Relaxed structures: Sn4S7Se

In Sn4S7Se, one S atom in 14 (site 7 of 7) was replaced by N or As. All runs used one cell of 24 atoms, in which the atoms and the lattice relaxed.

N substituting for S (site 7 of 7) in Sn4S7Se (Pm), 1 in 14, spin-polarized, relaxed in PBE+D3(BJ) (VASP):
24
Lattice="-6.3604 3.6662 -0.0075 6.3604 3.6662 0.0075 -0.014 -3.6662 -11.6571" pbc="T T T"
S -0.015 -3.65 -11.653
S -3.164 -1.833 -11.655
S -0.015 -0.016 -11.653
Sn -4.247 0 -10.192
Sn 2.113 0 -10.184
Sn -1.065 1.833 -10.189
Sn -1.066 -1.833 -10.141
S 1.075 -1.833 -8.693
S -2.141 0.02 -8.696
S 4.219 -0.02 -8.688
S 1.053 1.833 -8.718
S -0.005 0.025 -5.964
S -0.005 3.641 -5.964
S 3.15 1.833 -5.941
N -3.208 1.833 -5.29
Sn -2.144 0.049 -4.484
Sn -5.286 1.833 -4.521
Sn -2.144 3.617 -4.484
Sn 1.042 1.833 -4.445
S -1.06 5.499 -3.06
S -1.037 1.833 -2.974
Se -4.26 3.673 -2.813
Se 2.1 3.66 -2.805
S -3.167 5.499 -0.015

As substituting for S (site 7 of 7) in Sn4S7Se (Pm), 1 in 14, spin-polarized, relaxed in PBE+D3(BJ) (VASP):
24
Lattice="-6.3935 3.6909 -0.0089 6.3935 3.6909 0.0089 -0.0163 -3.6909 -11.6874" pbc="T T T"
S -0.013 0.011 -11.66
S -3.2 1.845 -11.652
S 3.18 1.845 -11.658
S -0.013 3.68 -11.66
Sn -1.078 -1.845 -10.206
Sn -4.277 -0.002 -10.187
Sn 2.116 0.002 -10.178
Sn -1.076 1.845 -10.171
S 1.045 -1.845 -8.712
S -2.147 -0.008 -8.71
S 4.247 0.008 -8.701
S 1.056 1.845 -8.71
As -3.203 1.845 -6.173
S -0.006 0.011 -5.923
S 3.179 1.845 -5.904
S -0.006 3.679 -5.923
Sn -2.137 0.022 -4.423
Sn -5.33 1.845 -4.449
Sn 1.05 1.845 -4.45
Sn -2.137 3.669 -4.423
S -1.064 5.536 -2.997
S -1.032 1.845 -2.927
Se -4.288 3.713 -2.771
Se 2.105 3.669 -2.762
